Relaxed structures: Hf3TiS8

Hydrostatic pressure was applied to Hf3TiS8. The atoms and the lattice relaxed at each pressure.

Hf3TiS8 (I-42m), at 3 GPa, relaxed in PBEsol (GPAW):
{"group": "I-42m", "cell": {"a": 6.045, "c": 12.513}, "sites": [["Hf", "2b", 0, 0, 0.5], ["Hf", "4d", 0, 0.5, 0.25], ["S", "8i", 0.2022, 0.2022, 0.3439], ["S", "8i", 0.2281, 0.2281, 0.0969], ["Ti", "2a", 0, 0, 0]]}

Hf3TiS8 (I-42m), at 6 GPa, relaxed in PBEsol (GPAW):
{"group": "I-42m", "cell": {"a": 5.999, "c": 12.385}, "sites": [["Hf", "2b", 0, 0, 0.5], ["Hf", "4d", 0, 0.5, 0.25], ["S", "8i", 0.2059, 0.2059, 0.3459], ["S", "8i", 0.2287, 0.2287, 0.0982], ["Ti", "2a", 0, 0, 0]]}

Hf3TiS8 (I-42m), at 9 GPa, relaxed in PBEsol (GPAW):
{"group": "I-42m", "cell": {"a": 5.956, "c": 12.267}, "sites": [["Hf", "2b", 0, 0, 0.5], ["Hf", "4d", 0, 0.5, 0.25], ["S", "8i", 0.2101, 0.2101, 0.348], ["S", "8i", 0.2295, 0.2295, 0.0995], ["Ti", "2a", 0, 0, 0]]}
